Crystal record: SnGe4STe2Se2 (Pm)

SnGe4STe2Se2 was derived from SnGe4SSe4 (R3m; itself made from GeSe by substitution) by replacing 50% of the Se by Te in an ordered pattern.

GPAW relaxed the cell in PBEsol, with GPAW's PBE PAW data sets, plane waves to 550 eV, Gaussian smearing of 0.02 eV. A copy was also relaxed with the machine-learned potential PET-OMat-S.

Computing times, on virtual CPUs of a shared Intel Xeon server
Method | k-points | One run
PBEsol (GPAW) | 5×3×1 | 6.6 min on 2 CPUs
r2SCAN (VASP) | 5×3×1 | not given
HSE06 (VASP) | 3×2×1 | not given
PET-OMat-S | n/a | under 1 s on 1 CPU
One run is the wall time to compute the 20-atom cell from scratch, at fixed geometry with those k-points, plus any analysis of its bands, orbitals and charges, which differs between methods.

The formation energy's elemental references include the S8 molecule.

The crystal is monoclinic (Pm). Its primitive cell in POSCAR format:
SnGe4STe2Se2
1.0
-2.0202 -3.499 0
-6.0753 3.5076 -0.0003
2.0244 -1.1688 -17.1612
S Ge Te Se Sn
2 8 4 4 2
Direct
0 0.6925 0.1063
0.5 0.2024 0.0983
0.5 0.881 0.2048
0 0.4288 0.2062
0 0.8226 0.4054
0.5 0.2829 0.4055
0 0.2205 0.6052
0.5 0.6836 0.6059
0.5 0.0864 0.8062
0 0.6174 0.8042
0 0.0956 0.2894
0 0.4964 0.4909
0 0.8966 0.6914
0 0.2958 0.8938
0.5 0.5977 0.2889
0.5 0.9953 0.4873
0.5 0.3935 0.6867
0.5 0.7924 0.8842
0 0.0104 0.0188
0.5 0.5083 0.0207

Formation energy (eV/atom): PBEsol gives −0.215, PET-OMat-S gives −0.202
Volume per atom (Å³): PBEsol gives 24.32, PET-OMat-S gives 26.84
Bulk modulus (GPa): PET-OMat-S gives 16

It has no band gap in PBEsol.

At 0 K, PET-OMat-S finds no imaginary vibration in a supercell of 40 atoms. Its PBEsol energy of mixing from SnGe4SSe4 and SnGe4STe4 in the R3m structure is +17 meV/atom.